Relaxed structures: TaNb2V2N5

Hydrostatic pressure was applied to TaNb2V2N5. The atoms and the lattice relaxed at each pressure.

TaNb2V2N5 (R3m), at 2 GPa, relaxed in PBE (Quantum ESPRESSO):
{"group": "R3m", "cell": {"a": 3.037, "c": 37.288}, "sites": [["N", "3a", 0, 0, 0.0033], ["N", "3a", 0, 0, 0.1939], ["N", "3a", 0, 0, 0.4051], ["N", "3a", 0, 0, 0.5977], ["N", "3a", 0, 0, 0.7998], ["Nb", "3a", 0, 0, 0.3], ["Nb", "3a", 0, 0, 0.8956], ["Ta", "3a", 0, 0, 0.7043], ["V", "3a", 0, 0, 0.1028], ["V", "3a", 0, 0, 0.4977]]}

TaNb2V2N5 (R3m), at 4 GPa, relaxed in PBE (Quantum ESPRESSO):
{"group": "R3m", "cell": {"a": 3.03, "c": 37.214}, "sites": [["N", "3a", 0, 0, 0.0033], ["N", "3a", 0, 0, 0.1938], ["N", "3a", 0, 0, 0.4052], ["N", "3a", 0, 0, 0.5977], ["N", "3a", 0, 0, 0.7998], ["Nb", "3a", 0, 0, 0.3], ["Nb", "3a", 0, 0, 0.8956], ["Ta", "3a", 0, 0, 0.7043], ["V", "3a", 0, 0, 0.1028], ["V", "3a", 0, 0, 0.4976]]}

TaNb2V2N5 (R3m), at 6 GPa, relaxed in PBE (Quantum ESPRESSO):
{"group": "R3m", "cell": {"a": 3.024, "c": 37.139}, "sites": [["N", "3a", 0, 0, 0.0032], ["N", "3a", 0, 0, 0.1938], ["N", "3a", 0, 0, 0.4053], ["N", "3a", 0, 0, 0.5977], ["N", "3a", 0, 0, 0.7998], ["Nb", "3a", 0, 0, 0.3], ["Nb", "3a", 0, 0, 0.8956], ["Ta", "3a", 0, 0, 0.7043], ["V", "3a", 0, 0, 0.1028], ["V", "3a", 0, 0, 0.4976]]}

TaNb2V2N5 (R3m), at 8 GPa, relaxed in PBE (Quantum ESPRESSO):
{"group": "R3m", "cell": {"a": 3.018, "c": 37.068}, "sites": [["N", "3a", 0, 0, 0.2002], ["N", "3a", 0, 0, 0.4023], ["N", "3a", 0, 0, 0.5947], ["N", "3a", 0, 0, 0.8062], ["N", "3a", 0, 0, 0.9968], ["Nb", "3a", 0, 0, 0.1044], ["Nb", "3a", 0, 0, 0.7], ["Ta", "3a", 0, 0, 0.2957], ["V", "3a", 0, 0, 0.5025], ["V", "3a", 0, 0, 0.8972]]}
